Relaxed structures: LiCoO2

Biaxial strain was applied to LiCoO2 in the (0001) plane. Positive strain is tensile. The atoms and the rest of the lattice relaxed, so that the only stress is the imposed one.

LiCoO2 (R-3m), -1.2% biaxial strain in the (0001) plane, relaxed in PBEsol (VASP):
{"group": "R-3m", "cell": {"a": 2.781, "c": 13.91}, "sites": [["Co", "3b", 0, 0, 0.5], ["Li", "3a", 0, 0, 0], ["O", "6c", 0, 0, 0.2396]]}

LiCoO2 (R-3m), +1.2% biaxial strain in the (0001) plane, relaxed in PBEsol (VASP):
{"group": "R-3m", "cell": {"a": 2.849, "c": 13.688}, "sites": [["Co", "3b", 0, 0, 0.5], ["Li", "3a", 0, 0, 0], ["O", "6c", 0, 0, 0.2386]]}

LiCoO2 (R-3m), +2.4% biaxial strain in the (0001) plane, relaxed in PBEsol (VASP):
{"group": "R-3m", "cell": {"a": 2.883, "c": 13.581}, "sites": [["Co", "3b", 0, 0, 0.5], ["Li", "3a", 0, 0, 0], ["O", "6c", 0, 0, 0.2381]]}

LiCoO2 (R-3m), +2.4% biaxial strain in the (0001) plane, other dimensions held, relaxed in PBEsol (VASP):
{"group": "R-3m", "cell": {"a": 2.883, "c": 13.797}, "sites": [["Co", "3b", 0, 0, 0.5], ["Li", "3a", 0, 0, 0], ["O", "6c", 0, 0, 0.2374]]}
